Computed properties of V3Mn3Sn2 (Pm)

The starting structure is that of Mn3Sn (P6_3/mmc), with half of the Mn replaced by V in one ordered arrangement.

PBEsol: plane-wave DFT (our DFT code), gave the structure
MACE-MPA-0: machine-learned potential, relaxed for itself
LDA: plane-wave DFT (VASP), at the PBEsol geometry

Computing times, on virtual CPUs of a shared Intel Xeon (Granite Rapids) server
Method | k-points | One run
PBEsol (our DFT code) | 7×8×7 | 85 s on 16 CPUs
LDA (VASP) | 7×8×7 | not given
SCAN (VASP) | 7×8×7 | not given
MACE-MPA-0 | n/a | under 1 s on 1 CPU
One run is the wall time to compute the 8-atom cell from scratch, at fixed geometry with those k-points, plus any analysis of its bands, orbitals and charges, which differs between methods.

The density of states is a broadened average over interpolated bands, and can be 20% or more from the value at the Fermi level itself. The formation energy's elemental references include antiferromagnetic fcc Mn. Bulk V3Mn3Sn2 was computed with parallel spins. At its relaxed geometry under PBEsol, the lower of two antiparallel starts ends within 15 meV per magnetic atom, so the true order is left open. The k-mesh alone can make changes of about 3% in the density of states, so its trend here is hardly resolved.

The crystal is monoclinic (Pm). Its primitive cell in POSCAR format:
V3Mn3Sn2
1.0
0 -2.1569 4.8609
4.2624 0 0
0 5.4108 0.0001
V Mn Sn
3 3 2
Direct
0.8717 0 0.1224
0.3414 0 0.1417
0.1205 0.5 0.8748
0.8523 0 0.6883
0.1485 0.5 0.303
0.6594 0.5 0.8651
0.6754 0.5 0.3629
0.3309 0 0.6418

Property | PBEsol | MACE-MPA-0 | LDA
Formation energy (eV/atom) | −0.058 | −0.017 | n/a
Spin moment per atom (μB) | 0.48 | n/a | 0.34
Volume per atom (Å³) | 14.01 | 14.89 | n/a
Bulk modulus (GPa) | n/a | 97 | n/a
Density of states at E_F (states/eV per atom) | 0.80 | n/a | 1.00

It has no band gap in PBEsol, and the states at the Fermi level are mainly Mn d and V d.

At 0 K, MACE-MPA-0 finds no imaginary vibration in a supercell of 64 atoms.